Computed properties of Rb2Sn2SbBi (P3m1)

The starting structure is a calculated one from the Open Quantum Materials Database.

How was it computed?
We optimised the atoms and lattice with plane-wave r2SCAN in VASP, keeping the symmetry. For comparison we relaxed it with the hybrid HSE06 (VASP), PBEsol (VASP) and the machine-learned potential SevenNet-l3i5.

Computing times, on virtual CPUs of a shared AMD EPYC server
Method | k-points | One run
r2SCAN (VASP) | 7×7×2 | not given
r2SCAN (GPAW) | 7×7×2 | 4.3 min on 6 CPUs
PBEsol (VASP) | 7×7×2 | not given
TASK (VASP) | 7×7×2 | not given
TPSSh (VASP) | 4×4×1 | not given
HSE06 (VASP) | 5×5×2 | not given
SevenNet-l3i5 | n/a | under 1 s on 1 CPU
One run is the wall time to compute the 6-atom cell from scratch, at fixed geometry with those k-points, plus any analysis of its bands, orbitals and charges, which differs between methods. Semilocal runs correct the energies, forces and stresses of HSE06 (VASP) for a coarse k-mesh, and a single run's time leaves them out.

Spin-orbit coupling is left out of the properties listed below, though the crystal holds Bi and Sb. The HSE06 k-mesh is coarse, which can put its gap about 0.1 eV off. A review of the runs doubts the band gap from TPSSh (VASP), as the step to a band edge, which was taken from another method's bands, may not hold here.

Where are the atoms?
The crystal is trigonal (P3m1). Its primitive cell in POSCAR format:
Rb2Sn2SbBi
1.0
4.5135 0 0
-2.2568 3.9088 0
0 0 13.6739
Rb Sn Sb Bi
2 2 1 1
Direct
0 0 0.9999
0.3333 0.6667 0.4948
0.6667 0.3333 0.2927
0.6667 0.3333 0.7976
0.3333 0.6667 0.1917
0 0 0.6903

What does the calculation predict?
Property | r2SCAN | HSE06 | PBEsol | SevenNet-l3i5
Band gap (eV) | 0.24 | 0.32 | n/a | n/a
Formation energy (eV/atom) | −0.389 | −0.330 | −0.298 | −0.323
Volume per atom (Å³) | 40.21 | 40.13 | 38.90 | 42.10
Bulk modulus (GPa) | 23 | n/a | 22 | 12
Shear modulus (GPa) | 13 | n/a | 13 | 6
Debye temperature from elasticity (K) | 156 | n/a | 151 | 103
Highest TO phonon at Γ (cm⁻¹) | n/a | n/a | 167 | 124

TASK in the program VASP disagrees on the band gap, giving 0.71 eV.

What is known of its stability?
At 0 K, PBEsol finds no imaginary vibration at the zone centre.